Relaxed structures: ZrHfO4

A uniaxial stress strained ZrHfO4 along [001]. Positive strain is tensile. Indices refer to the conventional cell of the ordered crystal (P21/c). On the tetragonal axes of the simpler crystal in which Hf and Zr aren't told apart, [001] is of the type <101>. The atoms and the rest of the lattice relaxed, so that the only stress is the imposed one.

ZrHfO4 (P21/c), -0.75% uniaxial strain along [001], relaxed in PBEsol:
{"group": "P2_1/c", "cell": {"a": 5.805, "b": 4.865, "c": 5.772, "beta": 112.3}, "sites": [["Hf", "2d", 0.5, 0, 0.5], ["O", "4e", 0.1543, 0.6925, 0.85], ["O", "4e", 0.3485, 0.1953, 0.1534], ["Zr", "2a", 0, 0, 0]]}

ZrHfO4 (P21/c), -1.5% uniaxial strain along [001], relaxed in PBEsol:
{"group": "P2_1/c", "cell": {"a": 5.793, "b": 4.89, "c": 5.728, "beta": 111.95}, "sites": [["Hf", "2d", 0.5, 0, 0.5], ["O", "4e", 0.1536, 0.6902, 0.8518], ["O", "4e", 0.3492, 0.1931, 0.1517], ["Zr", "2a", 0, 0, 0]]}

ZrHfO4 (P21/c), -2.25% uniaxial strain along [001], relaxed in PBEsol:
{"group": "P2_1/c", "cell": {"a": 5.78, "b": 4.914, "c": 5.685, "beta": 111.6}, "sites": [["Hf", "2d", 0.5, 0, 0.5], ["O", "4e", 0.1533, 0.6886, 0.8533], ["O", "4e", 0.3495, 0.1915, 0.1502], ["Zr", "2a", 0, 0, 0]]}

ZrHfO4 (P21/c), -2.25% uniaxial strain along [001], other dimensions held, relaxed in PBEsol:
{"group": "P2_1/c", "cell": {"a": 5.797, "b": 4.841, "c": 5.685, "beta": 112.18}, "sites": [["Hf", "2d", 0.5, 0, 0.5], ["O", "4e", 0.1542, 0.6903, 0.8531], ["O", "4e", 0.3486, 0.193, 0.1503], ["Zr", "2a", 0, 0, 0]]}
